Relaxed structures: Bi3SbTe6

In Bi3SbTe6, one Te atom in 18 (site 1 of 6) was replaced by As or Br. All runs used one cell of 30 atoms, in which the atoms and the lattice relaxed.

As substituting for Te (site 1 of 6) in Bi3SbTe6 (Cm), 1 in 18, relaxed in PBE+D3(BJ) (VASP):
30
Lattice="6.5023 -3.7541 -0.0096 0.0116 -7.4881 -0.0048 2.1896 -1.2642 -20.0393" pbc="T T T"
Te 6.514 -8.771 -20.043
Te 2.203 -8.73 -20.038
Te 4.375 -5.02 -20.037
Bi 2.197 -3.762 -18.092
Bi 4.368 -7.507 -18.01
Bi 6.526 -3.77 -18.01
Te 2.209 -6.252 -16.237
Te 6.548 -6.274 -16.233
Te 4.36 -2.528 -16.237
Te 2.18 -8.737 -13.7
Te 6.508 -8.749 -13.705
Te 4.339 -4.999 -13.705
Sb 6.52 -11.245 -12.022
Sb 4.348 -7.499 -12.017
Sb 2.18 -3.752 -12.02
Te 6.518 -6.257 -10.057
Te 2.185 -6.25 -10.078
Te 4.345 -2.508 -10.078
Bi 6.523 -8.768 -8.011
Bi 2.204 -8.74 -8.006
Bi 4.345 -5.002 -8.01
Te 4.401 -7.487 -6.226
Te 6.525 -3.808 -6.226
Te 2.165 -3.744 -6.225
Te 2.166 -6.236 -3.797
As 6.495 -6.244 -3.779
Te 4.324 -2.499 -3.797
Bi 6.502 -8.583 -2.158
Bi 4.48 -5.08 -2.152
Bi 2.022 -1.326 -2.149

Br substituting for Te (site 1 of 6) in Bi3SbTe6 (Cm), 1 in 18, relaxed in PBE+D3(BJ) (VASP):
30
Lattice="6.6011 -3.8111 -0.0071 -0.0086 -7.6372 -0.0036 2.2165 -1.2797 -19.6887" pbc="T T T"
Bi 6.603 -11.453 -17.664
Bi 4.404 -7.639 -17.66
Bi 2.205 -3.821 -17.574
Te 4.415 -10.184 -15.929
Te 2.211 -6.379 -15.926
Te 6.605 -6.361 -15.929
Te 6.608 -8.911 -13.487
Te 4.406 -5.091 -13.495
Te 2.214 -1.278 -13.48
Sb 6.607 -11.455 -11.842
Sb 4.408 -7.641 -11.838
Sb 2.21 -3.823 -11.845
Te 4.408 -10.178 -9.978
Te 2.203 -6.376 -9.974
Te 6.606 -6.362 -9.969
Bi 2.206 -8.904 -7.961
Bi 6.6 -8.917 -7.964
Bi 4.398 -5.086 -7.968
Te 4.418 -7.629 -6.24
Te 2.193 -3.814 -6.241
Te 6.61 -3.833 -6.24
Te 2.196 -6.36 -3.711
Te 4.4 -2.543 -3.711
Br 6.591 -6.353 -3.499
Bi 6.597 -9.029 -1.935
Bi 2.302 -8.846 -1.931
Bi 4.288 -5.023 -1.915
Te -0.007 -7.624 -0.019
Te 4.385 -7.64 -0.023
Te 2.202 -3.819 -0.014
